Relaxed structures: Ga6AlN7

One point defect at a time was put into Ga6AlN7: N vacancy (site 2 of 7); Ga vacancy (site 1 of 6); Ga vacancy (site 3 of 6). The perfect cell has 28 atoms. Its lattice was held, and the atoms relaxed.

Ga6AlN7 (Cm), relaxed in r2SCAN+rVV10:
{"group": "Cm", "cell": {"a": 13.773, "b": 3.162, "c": 7.743, "beta": 111.97}, "sites": [["Al", "2a", 0.143, 0, 0.4284], ["Ga", "2a", 0.0006, 0, 0.0003], ["Ga", "2a", 0.0715, 0.5, 0.712], ["Ga", "2a", 0.2143, 0.5, 0.1453], ["Ga", "2a", 0.285, 0, 0.857], ["Ga", "2a", 0.3556, 0.5, 0.5709], ["Ga", "2a", 0.43, 0, 0.286], ["N", "2a", 0.0039, 0, 0.2539], ["N", "2a", 0.072, 0.5, 0.9628], ["N", "2a", 0.1428, 0, 0.672], ["N", "2a", 0.2103, 0.5, 0.3949], ["N", "2a", 0.2862, 0, 0.1087], ["N", "2a", 0.3573, 0.5, 0.8228], ["N", "2a", 0.4275, 0, 0.535]]}

A neutral N vacancy (site 2 of 7) in Ga6AlN7 (Cm), 28-atom cell, relaxed in r2SCAN:
27
Lattice="0 -6.3349 0 6.9019 -1.5837 0.0011 -2.9049 3.1675 7.1958" pbc="T T T"
Ga 0.021 -3.167 0.014
Ga 0.013 -0.002 0.004
N 3.636 -3.167 0.784
Ga 2.567 -1.551 1.041
Ga 2.572 -4.784 1.051
N -0.692 -3.166 1.83
N -0.699 0.004 1.817
Ga 5.053 -6.331 1.99
Ga 5.098 -3.165 2.064
N 1.75 -4.751 2.845
N 1.746 -1.583 2.84
Al 0.726 -3.17 3.09
Al 0.72 0.004 3.077
N 4.336 0.001 3.814
N 4.347 -3.168 3.858
Ga 3.245 -4.748 4.104
Ga 3.244 -1.587 4.105
N 0.017 -0.001 4.83
N 0.03 -3.169 4.866
Ga -1.079 -1.583 5.131
Ga -1.082 1.581 5.107
N 2.545 -4.757 5.926
N 2.548 -1.58 5.932
Ga 1.452 -3.169 6.227
Ga 1.44 -0.001 6.166
N -1.789 -1.59 6.939
N -1.792 1.587 6.92

A neutral N vacancy (site 2 of 7) in Ga6AlN7 (Cm), 28-atom cell, relaxed in PBEsol:
27
Lattice="0 -6.3385 0 6.9017 -1.5846 0.0012 -2.9047 3.1692 7.1963" pbc="T T T"
Ga 0.023 -3.169 0.015
Ga 0.012 -0.002 0.003
N 3.636 -3.169 0.783
Ga 2.577 -4.79 1.047
Ga 2.571 -1.549 1.04
N -0.696 -3.17 1.829
N -0.703 0.005 1.815
Ga 5.049 -6.335 1.992
Ga 5.097 -3.167 2.064
N 1.756 -4.755 2.842
N 1.75 -1.583 2.838
Al 0.728 -3.173 3.089
Al 0.721 0.004 3.075
N 4.333 0.001 3.817
N 4.347 -3.17 3.859
Ga 3.244 -4.749 4.107
Ga 3.243 -1.589 4.107
N 0.016 -0.001 4.832
N 0.029 -3.171 4.868
Ga -1.079 -1.584 5.13
Ga -1.083 1.582 5.107
N 2.542 -4.757 5.929
N 2.547 -1.582 5.935
Ga 1.446 -3.17 6.232
Ga 1.44 -0.001 6.167
N -1.787 -1.592 6.939
N -1.791 1.589 6.921

A neutral N vacancy (site 2 of 7) in Ga6AlN7 (Cm), 28-atom cell, relaxed in r2SCAN+rVV10:
27
Lattice="0 -6.3234 0 6.8867 -1.5808 0.0012 -2.8984 3.1617 7.1805" pbc="T T T"
Ga 0.023 -3.161 0.015
Ga 0.013 -0.002 0.004
N 3.628 -3.161 0.782
Ga 2.57 -4.778 1.049
Ga 2.564 -1.546 1.038
N -0.692 -3.162 1.827
N -0.699 0.006 1.813
Ga 5.035 -6.319 1.98
Ga 5.087 -3.159 2.06
N 1.747 -4.743 2.838
N 1.742 -1.579 2.833
Al 0.725 -3.165 3.084
Al 0.718 0.004 3.069
N 4.325 0.001 3.805
N 4.337 -3.162 3.85
Ga 3.237 -4.739 4.097
Ga 3.236 -1.584 4.097
N 0.017 -0.001 4.82
N 0.032 -3.163 4.857
Ga -1.076 -1.58 5.12
Ga -1.08 1.578 5.095
N 2.539 -4.748 5.915
N 2.543 -1.578 5.921
Ga 1.447 -3.164 6.22
Ga 1.437 -0.001 6.153
N -1.783 -1.588 6.925
N -1.786 1.585 6.905

A neutral Ga vacancy (site 1 of 6) in Ga6AlN7 (Cm), 28-atom cell, spin-polarized, relaxed in r2SCAN:
27
Lattice="0 -6.3349 0 6.9019 -1.5837 0.0011 -2.9049 3.1675 7.1958" pbc="T T T"
Ga 6.869 -4.758 0.015
N 3.633 -6.33 0.786
N 3.644 -3.173 0.795
Ga 2.528 -4.761 1.052
Ga 2.543 -1.576 1.058
N -0.686 -3.167 1.834
Ga 5.105 -6.325 2.045
Ga 5.113 -3.174 2.05
N -0.747 0.004 2.002
N 1.767 -4.746 2.839
N 1.771 -1.587 2.846
Al 0.737 -3.166 3.08
Al 0.769 0.001 3.083
N 4.348 -3.165 3.849
N 4.347 0.001 3.849
Ga 3.277 -4.748 4.096
Ga 3.257 -1.583 4.117
N 0.014 -3.162 4.826
N 0.028 -0.004 4.827
Ga -1.088 -1.589 5.112
Ga -1.077 1.59 5.105
N 2.385 -4.749 5.787
N 2.531 -1.584 5.922
Ga 1.427 -3.145 6.179
Ga 1.432 -0.02 6.189
N -1.721 -1.453 6.906
N -1.703 1.433 6.904

A neutral Ga vacancy (site 1 of 6) in Ga6AlN7 (Cm), 28-atom cell, spin-polarized, relaxed in PBEsol:
27
Lattice="0 -6.3385 0 6.9017 -1.5846 0.0012 -2.9047 3.1692 7.1963" pbc="T T T"
Ga 6.872 -4.754 0.013
N 3.632 -6.335 0.784
N 3.642 -3.174 0.792
Ga 2.531 -4.764 1.05
Ga 2.54 -1.576 1.054
N -0.692 -3.17 1.831
Ga 5.106 -6.336 2.044
N -0.752 0.003 1.993
Ga 5.114 -3.171 2.053
N 1.768 -4.749 2.836
N 1.773 -1.589 2.846
Al 0.735 -3.168 3.08
Al 0.762 0 3.076
N 4.345 -3.169 3.852
N 4.346 0.001 3.85
Ga 3.27 -4.753 4.109
Ga 3.256 -1.584 4.117
N 0.01 -3.164 4.829
N 0.025 -0.005 4.83
Ga -1.089 -1.591 5.115
Ga -1.08 1.59 5.11
N 2.399 -4.752 5.801
N 2.53 -1.585 5.922
Ga 1.436 -3.157 6.178
Ga 1.442 -0.01 6.186
N -1.717 -1.447 6.907
N -1.705 1.438 6.905

A neutral Ga vacancy (site 1 of 6) in Ga6AlN7 (Cm), 28-atom cell, spin-polarized, relaxed in r2SCAN+rVV10:
27
Lattice="0 -6.3234 0 6.8867 -1.5808 0.0012 -2.8984 3.1617 7.1805" pbc="T T T"
Ga 6.852 -4.751 0.015
N 3.624 -6.318 0.784
N 3.631 -3.167 0.792
Ga 2.518 -4.754 1.049
Ga 2.535 -1.571 1.057
N -0.685 -3.161 1.831
Ga 5.095 -6.314 2.038
Ga 5.101 -3.167 2.041
N -0.742 0.004 1.985
N 1.765 -4.737 2.837
N 1.767 -1.583 2.842
Al 0.736 -3.16 3.075
Al 0.767 0.002 3.076
N 4.341 -3.157 3.838
N 4.339 0.001 3.839
Ga 3.273 -4.739 4.09
Ga 3.251 -1.58 4.107
N 0.015 -3.156 4.818
N 0.026 -0.003 4.819
Ga -1.087 -1.588 5.104
Ga -1.076 1.589 5.095
N 2.392 -4.74 5.784
N 2.525 -1.58 5.908
Ga 1.428 -3.141 6.167
Ga 1.432 -0.018 6.176
N -1.727 -1.461 6.893
N -1.706 1.436 6.89

A neutral Ga vacancy (site 3 of 6) in Ga6AlN7 (Cm), 28-atom cell, spin-polarized, relaxed in r2SCAN:
27
Lattice="0 -6.3349 0 6.9019 -1.5837 0.0011 -2.9049 3.1675 7.1958" pbc="T T T"
N 3.466 -6.332 0.65
N 3.622 -3.168 0.782
Ga 2.515 -4.727 1.058
Ga 2.52 -1.606 1.063
N -0.598 -3.03 1.803
N -0.581 -0.157 1.8
Ga 5.069 -3.175 2.064
N 1.755 -4.746 2.848
N 1.777 -1.589 2.857
Al 0.73 -3.17 3.092
Al 0.747 0.002 3.099
N 4.349 -3.168 3.857
N 4.288 0.006 4.025
Ga 3.247 -4.733 4.098
Ga 3.259 -1.598 4.103
N 0.029 -3.16 4.835
N 0.033 -0.004 4.84
Ga -1.075 -1.583 5.122
Ga -1.042 1.586 5.11
N 2.54 -4.749 5.92
N 2.541 -1.581 5.92
Ga 1.467 -3.164 6.162
Ga 1.449 0.001 6.176
N -1.812 -1.578 6.918
N -1.795 1.58 6.909
Ga -2.896 -3.163 7.185
Ga 3.993 -1.588 7.195

A neutral Ga vacancy (site 3 of 6) in Ga6AlN7 (Cm), 28-atom cell, spin-polarized, relaxed in PBEsol:
27
Lattice="0 -6.3385 0 6.9017 -1.5846 0.0012 -2.9047 3.1692 7.1963" pbc="T T T"
N 3.478 -6.336 0.663
N 3.62 -3.17 0.782
Ga 2.523 -4.741 1.057
Ga 2.529 -1.596 1.061
N -0.595 -3.023 1.801
N -0.584 -0.154 1.799
Ga 5.07 -3.169 2.063
N 1.758 -4.749 2.847
N 1.778 -1.59 2.854
Al 0.736 -3.174 3.095
Al 0.744 0.003 3.098
N 4.347 -3.17 3.857
N 4.289 0.004 4.009
Ga 3.252 -4.745 4.096
Ga 3.265 -1.592 4.105
N 0.024 -3.164 4.839
N 0.029 -0.005 4.845
Ga -1.077 -1.585 5.123
Ga -1.054 1.585 5.101
N 2.538 -4.753 5.92
N 2.538 -1.585 5.921
Ga 1.459 -3.169 6.175
Ga 1.447 0.001 6.177
N -1.815 -1.58 6.919
N -1.798 1.58 6.91
Ga -2.9 -3.165 7.188
Ga 3.993 -1.589 7.195

A neutral Ga vacancy (site 3 of 6) in Ga6AlN7 (Cm), 28-atom cell, spin-polarized, relaxed in r2SCAN+rVV10:
27
Lattice="0 -6.3234 0 6.8867 -1.5808 0.0012 -2.8984 3.1617 7.1805" pbc="T T T"
Ga 6.882 -4.748 0.002
N 3.471 -6.32 0.659
N 3.614 -3.161 0.779
Ga 2.514 -4.721 1.057
Ga 2.518 -1.6 1.061
N -0.607 -3.037 1.801
N -0.586 -0.153 1.796
Ga 5.056 -3.173 2.059
N 1.751 -4.737 2.841
N 1.767 -1.587 2.848
Al 0.724 -3.167 3.086
Al 0.743 0.005 3.093
N 4.339 -3.161 3.849
N 4.282 0.006 4.003
Ga 3.241 -4.725 4.086
Ga 3.252 -1.594 4.09
N 0.03 -3.154 4.829
N 0.031 -0.003 4.832
Ga -1.073 -1.579 5.112
Ga -1.041 1.584 5.099
N 2.536 -4.741 5.905
N 2.538 -1.577 5.904
Ga 1.466 -3.157 6.152
Ga 1.446 0.001 6.162
N -1.806 -1.576 6.905
N -1.792 1.577 6.896
Ga -2.89 -3.155 7.168
